Crystal record: ZrSnSe4 (Imm2)

The starting structure is a calculated one, made by putting other elements into a structure from the Materials Project or the Crystallography Open Database and relaxing it with the learned potential PET-OMat.

We optimised the atoms and lattice with plane-wave r2SCAN+rVV10 in our DFT code, keeping the symmetry. We then ran the hybrid HSE06 (our DFT code) and OFR2 (VASP) on the result. For comparison we relaxed it with rVV10 (our DFT code).

Computing times, on virtual CPUs of a shared AMD EPYC server
Method | k-points | One run
r2SCAN+rVV10 (our DFT code) | 10×10×10 | 2.2 min on 2 CPUs
r2SCAN+rVV10 (VASP) | 10×10×10 | not given
rVV10 (our DFT code) | 10×10×10 | 2.3 min on 1 CPU
OFR2 (VASP) | 10×10×10 | not given
r2SCAN (our DFT code) | 10×10×10 | 2.9 min on 1 CPU
HSE06 (our DFT code) | 6×6×6 | 79 s on 4 CPUs
One run is the wall time to compute the 6-atom cell from scratch, at fixed geometry with those k-points, plus any analysis of its bands, orbitals and charges, which differs between methods.

OFR2 is an orbital-free form of r2SCAN, made for metals, which takes the density's Laplacian in place of the kinetic energy density. OFR2 typically makes a semiconductor's gap 1.0 eV too narrow.

data_ZrSnSe4
_symmetry_space_group_name_H-M 'Imm2'
_symmetry_Int_Tables_number 44
_cell_length_a 3.801
_cell_length_b 5.611
_cell_length_c 14.906
_cell_angle_alpha 90
_cell_angle_beta 90
_cell_angle_gamma 90
loop_
_atom_site_label
_atom_site_fract_x
_atom_site_fract_y
_atom_site_fract_z
Se1 0.5 0 0.13
Se2 0 0.5 0.0538
Se3 0 0.2901 0.389
Zr1 0 0 0.9998
Sn1 0 0 0.6827

At 0 K, rVV10 finds no imaginary vibration at the zone centre.

Band gap (eV): r2SCAN+rVV10 gives 0.49, HSE06 gives 0.89, rVV10 gives 0.09, OFR2 gives 0.41
Formation energy (eV/atom): r2SCAN+rVV10 gives −0.952, rVV10 gives −0.801
Volume per atom (Å³): r2SCAN+rVV10 gives 26.50, rVV10 gives 27.19
Bulk modulus (GPa): rVV10 gives 28
Shear modulus (GPa): rVV10 gives 12
Highest phonon at Γ (cm⁻¹): rVV10 gives 249

In r2SCAN+rVV10 the gap is indirect; the valence edge is mainly Se p; the conduction edge is mainly Se p. Local-orbital LDA in the program CP2K disagrees on the volume per atom, giving 23.16 Å³. VdW-DF2 in the program VASP disagrees on the volume per atom, giving 30.19 Å³.